Computed properties of V8Ge (I4/mmm)

This crystal was modelled from Mn8Ge (Fmmm) by replacing Mn by V.

How was it computed?
r2SCAN: meta-GGA DFT, gave the structure
HSE06: hybrid DFT, relaxed for itself
PBEsol: plane-wave DFT, relaxed for itself
SevenNet-0: machine-learned potential, relaxed for itself

Computing times, on virtual CPUs of a shared AMD EPYC server
Method | k-points | One run
r2SCAN | 10×10×10 | 57 s on 1 CPU
PBEsol | 10×10×10 | 59 s on 1 CPU
r2SCAN+rVV10 | 10×10×10 | 53 s on 1 CPU
HSE06 | 10×10×10 | 64 s on 16 CPUs
SevenNet-0 | n/a | under 1 s on 1 CPU
One run is the wall time to compute the 9-atom cell from scratch, at fixed geometry with those k-points, plus any analysis of its bands, orbitals and charges, which differs between methods.

The cell's proportions changed by 37% as it relaxed. HSE06 tends to make a metal's bands too wide and its moments too large, so a GGA is often nearer to measurement. The density of states is a broadened average over interpolated bands, and can be 20% or more from the value at the Fermi level itself.

What does the calculation predict?
Property | r2SCAN | HSE06 | PBEsol | SevenNet-0
Formation energy (eV/atom) | −0.123 | n/a | −0.120 | −0.098
Volume per atom (Å³) | 13.39 | 13.19 | 13.09 | 13.66
Bulk modulus (GPa) | n/a | n/a | 194 | 187
Density of states at E_F (states/eV per atom) | 1.22 | 0.85 | 1.28 | n/a
Shear modulus (GPa) | n/a | n/a | 35 | 33
Highest phonon at Γ (cm⁻¹) | n/a | n/a | 305 | 227

It has no band gap in r2SCAN, and the states at the Fermi level are mainly V d. It has none in HSE06 either.

What is known of its stability?
At 0 K, PBEsol finds no imaginary vibration at the zone centre.

Where are the atoms?
data_V8Ge
_symmetry_space_group_name_H-M 'I4/mmm'
_symmetry_Int_Tables_number 139
_cell_length_a 8.85
_cell_length_b 8.85
_cell_length_c 3.076
_cell_angle_alpha 90
_cell_angle_beta 90
_cell_angle_gamma 90
loop_
_atom_site_label
_atom_site_fract_x
_atom_site_fract_y
_atom_site_fract_z
V1 0.3305 0.3305 0
V2 0 0.3342 0
Ge1 0 0 0